Relaxed structures: NbGeAs

Films of NbGeAs with (100) faces were cut to different thicknesses. Each has the bulk's composition, and bare surfaces. Indices refer to the conventional cell of the ordered crystal (P4/nmm). The in-plane lattice was held at the bulk's, and all atoms relaxed.

NbGeAs (P4/nmm), relaxed in r2SCAN+D3(BJ):
{"group": "P4/nmm", "origin": 2, "cell": {"a": 3.564, "c": 7.906}, "sites": [["As", "2c", 0.25, 0.25, 0.3898], ["Ge", "2a", 0.25, 0.75, 0], ["Nb", "2c", 0.25, 0.25, 0.7386]]}

The (100) surface of NbGeAs (P4/nmm), 5.3 Å film, relaxed in r2SCAN:
9
Lattice="3.586 0 0 0 7.9433 0 0 0 16.5518" pbc="T T F"
Ge 0 0.129 6.378
Nb 1.793 2.079 6.641
As 1.793 4.736 6.621
As 0 3.081 8.276
Nb 0 5.836 8.276
Ge 1.793 7.936 8.276
Nb 1.793 2.079 9.911
As 1.793 4.736 9.931
Ge 0 0.129 10.173

The (100) surface of NbGeAs (P4/nmm), 5.3 Å film, relaxed in PBEsol:
9
Lattice="3.5518 0 0 0 7.9095 0 0 0 16.5518" pbc="T T F"
Ge 0 0.103 6.379
Nb 1.776 2.079 6.644
As 1.776 4.716 6.637
Ge 1.776 0.004 8.276
As 0 3.078 8.276
Nb 0 5.825 8.276
Nb 1.776 2.079 9.908
As 1.776 4.716 9.915
Ge 0 0.103 10.172

The (100) surface of NbGeAs (P4/nmm), 5.3 Å film, relaxed in r2SCAN+D3(BJ):
9
Lattice="3.5642 0 0 0 7.9063 0 0 0 16.5518" pbc="T T F"
Ge 0 0.112 6.377
Nb 1.782 2.074 6.638
As 1.782 4.72 6.609
As 0 3.073 8.276
Nb 0 5.813 8.276
Ge 1.782 7.903 8.276
Nb 1.782 2.074 9.914
As 1.782 4.72 9.943
Ge 0 0.112 10.175

The (100) surface of NbGeAs (P4/nmm), 7.1 Å film, relaxed in r2SCAN:
12
Lattice="3.586 0 0 0 7.9433 0 0 0 18.3277" pbc="T T F"
Ge 0 0.094 6.364
As 1.793 4.736 6.611
Nb 1.793 2.098 6.678
Nb 0 5.848 8.236
Ge 1.793 7.93 8.208
As 0 3.113 8.266
Ge 0 0.013 10.12
Nb 1.793 2.095 10.091
As 1.793 4.83 10.062
Nb 0 5.845 11.65
As 0 3.208 11.716
Ge 1.793 7.849 11.963

The (100) surface of NbGeAs (P4/nmm), 7.1 Å film, relaxed in PBEsol:
12
Lattice="3.5518 0 0 0 7.9095 0 0 0 18.3277" pbc="T T F"
Ge 0 0.07 6.369
As 1.776 4.708 6.644
Nb 1.776 2.083 6.683
Ge 1.776 7.895 8.216
As 0 3.114 8.268
Nb 0 5.83 8.261
Ge 0 0.015 10.111
Nb 1.776 2.08 10.066
As 1.776 4.795 10.06
Nb 0 5.826 11.645
As 0 3.202 11.684
Ge 1.776 7.84 11.959

The (100) surface of NbGeAs (P4/nmm), 7.1 Å film, relaxed in r2SCAN+D3(BJ):
12
Lattice="3.5642 0 0 0 7.9063 0 0 0 18.3277" pbc="T T F"
Ge 0 0.079 6.361
As 1.782 4.718 6.61
Nb 1.782 2.085 6.673
Nb 0 5.822 8.241
Ge 1.782 7.894 8.211
As 0 3.099 8.265
Ge 0 0.012 10.117
Nb 1.782 2.085 10.087
As 1.782 4.808 10.063
As 0 3.189 11.718
Nb 0 5.821 11.655
Ge 1.782 7.827 11.967

The (100) surface of NbGeAs (P4/nmm), 8.9 Å film, relaxed in r2SCAN:
15
Lattice="3.586 0 0 0 7.9433 0 0 0 20.1036" pbc="T T F"
Ge 0 0.093 6.315
As 1.793 4.743 6.605
Nb 1.793 2.101 6.699
Ge 1.793 7.92 8.171
As 0 3.109 8.276
Nb 0 5.847 8.265
Ge 0 0.022 10.052
Nb 1.793 2.065 10.052
As 1.793 4.859 10.052
As 0 3.109 11.827
Nb 0 5.847 11.839
Ge 1.793 7.92 11.932
Nb 1.793 2.101 13.405
As 1.793 4.743 13.499
Ge 0 0.093 13.789

The (100) surface of NbGeAs (P4/nmm), 8.9 Å film, relaxed in PBEsol:
15
Lattice="3.5518 0 0 0 7.9095 0 0 0 20.1036" pbc="T T F"
Ge 0 0.074 6.332
Nb 1.776 2.091 6.707
As 1.776 4.72 6.65
Ge 1.776 7.891 8.187
As 0 3.105 8.287
Nb 0 5.831 8.294
Ge 0 0.03 10.052
Nb 1.776 2.06 10.052
As 1.776 4.824 10.052
As 0 3.105 11.817
Nb 0 5.831 11.81
Ge 1.776 7.891 11.916
Nb 1.776 2.091 13.397
As 1.776 4.72 13.453
Ge 0 0.074 13.771

The (100) surface of NbGeAs (P4/nmm), 8.9 Å film, relaxed in r2SCAN+D3(BJ):
15
Lattice="3.5642 0 0 0 7.9063 0 0 0 20.1036" pbc="T T F"
Ge 0 0.081 6.32
As 1.782 4.725 6.61
Nb 1.782 2.091 6.696
Ge 1.782 7.887 8.179
As 0 3.096 8.281
Nb 0 5.822 8.272
Ge 0 0.022 10.052
Nb 1.782 2.057 10.052
As 1.782 4.835 10.052
As 0 3.096 11.823
Nb 0 5.822 11.832
Ge 1.782 7.887 11.925
Nb 1.782 2.091 13.407
As 1.782 4.725 13.494
Ge 0 0.081 13.784

The (100) surface of NbGeAs (P4/nmm), 10.7 Å film, relaxed in r2SCAN:
18
Lattice="3.586 0 0 0 7.9433 0 0 0 21.8794" pbc="T T F"
Ge 0 0.103 6.305
As 1.793 4.736 6.62
Nb 1.793 2.101 6.689
Ge 1.793 7.916 8.149
As 0 3.116 8.276
Nb 0 5.847 8.265
Ge 0 0.014 10.022
Nb 1.793 2.069 10.067
As 1.793 4.847 10.064
As 0 3.096 11.816
Nb 0 5.875 11.813
Ge 1.793 7.929 11.858
Nb 1.793 2.096 13.614
As 1.793 4.828 13.603
Ge 0 0.027 13.73
Nb 0 5.842 15.191
As 0 3.207 15.26
Ge 1.793 7.841 15.574

The (100) surface of NbGeAs (P4/nmm), 10.7 Å film, relaxed in PBEsol:
18
Lattice="3.5518 0 0 0 7.9095 0 0 0 21.8794" pbc="T T F"
Ge 0 0.076 6.328
Nb 1.776 2.083 6.714
As 1.776 4.706 6.673
Ge 1.776 7.877 8.172
As 0 3.11 8.297
Nb 0 5.826 8.306
Ge 0 0.013 10.028
Nb 1.776 2.055 10.071
As 1.776 4.807 10.075
As 0 3.103 11.805
Nb 0 5.854 11.808
Ge 1.776 7.896 11.851
Nb 1.776 2.084 13.574
As 1.776 4.8 13.582
Ge 0 0.033 13.707
As 0 3.204 15.206
Nb 0 5.826 15.166
Ge 1.776 7.834 15.551

The (100) surface of NbGeAs (P4/nmm), 10.7 Å film, relaxed in r2SCAN+D3(BJ):
18
Lattice="3.5642 0 0 0 7.9063 0 0 0 21.8794" pbc="T T F"
Ge 0 0.088 6.312
As 1.782 4.718 6.627
Nb 1.782 2.087 6.692
Ge 1.782 7.88 8.161
As 0 3.101 8.285
Nb 0 5.82 8.276
Ge 0 0.012 10.026
Nb 1.782 2.059 10.069
As 1.782 4.822 10.067
As 0 3.084 11.812
Nb 0 5.847 11.81
Ge 1.782 7.895 11.854
Nb 1.782 2.086 13.603
As 1.782 4.805 13.595
Ge 0 0.026 13.719
Nb 0 5.819 15.187
As 0 3.188 15.253
Ge 1.782 7.818 15.567
